Relaxed structures: ZnO

One point defect at a time was put into strained ZnO: O vacancy; Zn vacancy. The perfect cell has 32 atoms. Its lattice was held, and the atoms relaxed.

ZnO (Immm), under -1% of biaxial strain in the (110) plane, relaxed in PBE (GPAW):
{"group": "Immm", "cell": {"a": 3.037, "b": 3.079, "c": 4.295}, "sites": [["O", "2c", 0, 0, 0.5], ["Zn", "2a", 0, 0, 0]]}

A neutral O vacancy in ZnO (Immm), under -1% of biaxial strain in the (110) plane, 32-atom cell, relaxed in PBE (GPAW):
{"group": "Fmmm", "cell": {"a": 8.59, "b": 12.148, "c": 12.318}, "sites": [["O", "4a", 0, 0, 0], ["O", "8c", 0, 0.25, 0.25], ["O", "8h", 0, 0.2493, 0.5], ["O", "8i", 0, 0, 0.2502], ["O", "32p", 0.2493, 0.1247, 0.3753], ["Zn", "8d", 0.25, 0, 0.25], ["Zn", "8e", 0.25, 0.25, 0], ["Zn", "8f", 0.25, 0.25, 0.25], ["Zn", "8g", 0.2417, 0, 0.5], ["Zn", "16m", 0, 0.1213, 0.3784], ["Zn", "16m", 0, 0.1249, 0.1248]]}

A neutral Zn vacancy in ZnO (Immm), under -1% of biaxial strain in the (110) plane, 32-atom cell, spin-polarized, relaxed in PBE (GPAW):
{"group": "Fmmm", "cell": {"a": 8.59, "b": 12.148, "c": 12.318}, "sites": [["O", "8d", 0.25, 0, 0.25], ["O", "8e", 0.25, 0.25, 0], ["O", "8f", 0.25, 0.25, 0.25], ["O", "8g", 0.2328, 0, 0.5], ["O", "16m", 0, 0.125, 0.3751], ["O", "16m", 0, 0.1338, 0.1342], ["Zn", "4b", 0, 0, 0.5], ["Zn", "8c", 0, 0.25, 0.25], ["Zn", "8h", 0, 0.245, 0], ["Zn", "8i", 0, 0, 0.2462], ["Zn", "32p", 0.2456, 0.1226, 0.1227]]}
